Relaxed structures: PbSnSSe

In PbSnSSe, every Sn atom was replaced by Mg or Cd. Each began in the structure of PbSnSSe, and the atoms and the lattice relaxed within its symmetry.

PbSnSSe (R3m), relaxed in r2SCAN (our DFT code):
{"group": "R3m", "cell": {"a": 4.235, "c": 21.039}, "sites": [["Pb", "3a", 0, 0, 0.4922], ["S", "3a", 0, 0, 0.752], ["Se", "3a", 0, 0, 0.2567], ["Sn", "3a", 0, 0, 0.9991]]}

PbSnSSe (R3m), relaxed in LDA (GPAW):
{"group": "R3m", "cell": {"a": 4.145, "c": 20.314}, "sites": [["Pb", "3a", 0, 0, 0.4968], ["S", "3a", 0, 0, 0.747], ["Se", "3a", 0, 0, 0.2527], ["Sn", "3a", 0, 0, 0.0036]]}

PbSnSSe (R3m), relaxed in OFR2 (VASP):
{"group": "R3m", "cell": {"a": 4.198, "c": 20.572}, "sites": [["Pb", "3a", 0, 0, 0.4956], ["S", "3a", 0, 0, 0.7484], ["Se", "3a", 0, 0, 0.2537], ["Sn", "3a", 0, 0, 0.0023]]}

PbMgSSe (R3m), relaxed in r2SCAN (our DFT code):
{"group": "R3m", "cell": {"a": 4.01, "c": 20.237}, "sites": [["Mg", "3a", 0, 0, 0.0048], ["Pb", "3a", 0, 0, 0.4983], ["S", "3a", 0, 0, 0.7363], ["Se", "3a", 0, 0, 0.2605]]}

PbMgSSe (R3m), relaxed in LDA (GPAW):
{"group": "R3m", "cell": {"a": 3.944, "c": 19.787}, "sites": [["Mg", "3a", 0, 0, 0.0047], ["Pb", "3a", 0, 0, 0.4979], ["S", "3a", 0, 0, 0.7368], ["Se", "3a", 0, 0, 0.2607]]}

PbMgSSe (R3m), relaxed in OFR2 (VASP):
{"group": "R3m", "cell": {"a": 3.973, "c": 20.012}, "sites": [["Mg", "3a", 0, 0, 0.0045], ["Pb", "3a", 0, 0, 0.498], ["S", "3a", 0, 0, 0.7364], ["Se", "3a", 0, 0, 0.2611]]}

PbCdSSe (R3m), relaxed in r2SCAN (our DFT code):
{"group": "R3m", "cell": {"a": 4.111, "c": 20.217}, "sites": [["Cd", "3a", 0, 0, 0.0043], ["Pb", "3a", 0, 0, 0.4977], ["S", "3a", 0, 0, 0.7404], ["Se", "3a", 0, 0, 0.2576]]}

PbCdSSe (R3m), relaxed in LDA (GPAW):
{"group": "R3m", "cell": {"a": 4.026, "c": 19.693}, "sites": [["Cd", "3a", 0, 0, 0.9956], ["Pb", "3a", 0, 0, 0.5026], ["S", "3a", 0, 0, 0.26], ["Se", "3a", 0, 0, 0.7417]]}

PbCdSSe (R3m), relaxed in OFR2 (VASP):
{"group": "R3m", "cell": {"a": 4.079, "c": 19.981}, "sites": [["Cd", "3a", 0, 0, 0.0039], ["Pb", "3a", 0, 0, 0.4974], ["S", "3a", 0, 0, 0.7408], ["Se", "3a", 0, 0, 0.2579]]}
